Computed properties of MnRh2Ge4 (P4/mmm)

MnRh2Ge4 was built from MnRh2Ga4 (P4/mmm) by replacing Ga by Ge.

Method
The geometry is from r2SCAN (500 eV cutoff) under symmetry constraints. Values from the hybrid HSE06 and PBEsol follow a separate relaxation.

Computing times, on virtual CPUs of a shared AMD EPYC server
Method | k-points | One run
r2SCAN | 7×7×3 | 61 s on 1 CPU
PBEsol | 7×7×3 | 34 s on 1 CPU
HSE06 | 7×7×3 | 40 s on 8 CPUs
PBEsol+DMFT (w2dynamics) | 10×10×8 | not given
One run is the wall time to compute the 14-atom cell from scratch, at fixed geometry with those k-points, plus any analysis of its bands, orbitals and charges, which differs between methods. DMFT's k-points and times are for primitive cells, which can have fewer atoms, and one run covers its bands and all the iterations of its loop.

The properties listed below are for a state with no moment on Mn. The formation energy's elemental references include antiferromagnetic fcc Mn. HSE06 tends to make a metal's bands too wide and its moments too large, so a GGA is often nearer to measurement. The density of states is a broadened average over interpolated bands, and can be 20% or more from the value at the Fermi level itself.

Structure
The crystal is tetragonal (P4/mmm). Its 14-atom cell in extended XYZ format, in Å:
14
Lattice="4.2302 0 0 0 4.2302 0 0 0 11.5851" pbc="T T T"
Mn 0 0 0
Mn 0 0 5.793
Ge 0 2.115 1.467
Ge 0 2.115 4.325
Ge 2.115 0 1.467
Ge 2.115 0 4.325
Ge 0 2.115 7.26
Ge 0 2.115 10.118
Ge 2.115 0 7.26
Ge 2.115 0 10.118
Rh 0 0 2.896
Rh 2.115 2.115 0
Rh 0 0 8.689
Rh 2.115 2.115 5.793

Properties
Formation energy (eV/atom): r2SCAN gives −0.098, HSE06 gives −0.079, PBEsol gives −0.256
Volume per atom (Å³): r2SCAN gives 14.81, HSE06 gives 14.67, PBEsol gives 14.63
Bulk modulus (GPa): r2SCAN gives 166, PBEsol gives 171
Density of states within 0.4 eV of E_F (states/eV per atom): r2SCAN gives 0.44, HSE06 gives 0.25, PBEsol gives 0.57
Shear modulus (GPa): r2SCAN gives 32

It has no band gap in r2SCAN. It has none in HSE06 either. The machine-learned potential SevenNet-l3i5 disagrees on the bulk modulus, giving 91 GPa. Dynamical mean-field theory (PBEsol+DMFT in w2dynamics; U = 6 eV and J = 0.76 eV on Mn d; U = 4.5 eV and J = 0.67 eV on Rh d) describes the paramagnet at 600 K. Such results depend on U and J. The paramagnet is a metal whose quasiparticles are damped, so its mass enhancement is rough. It has a mass enhancement of 2.4 and unscreened d moments of up to 1.6 μB.

Stability
At 0 K, PBEsol finds no imaginary vibration at the zone centre, though the machine-learned potential SevenNet-l3i5 finds it unstable, with imaginary vibration at the zone centre (down to 68i cm⁻¹).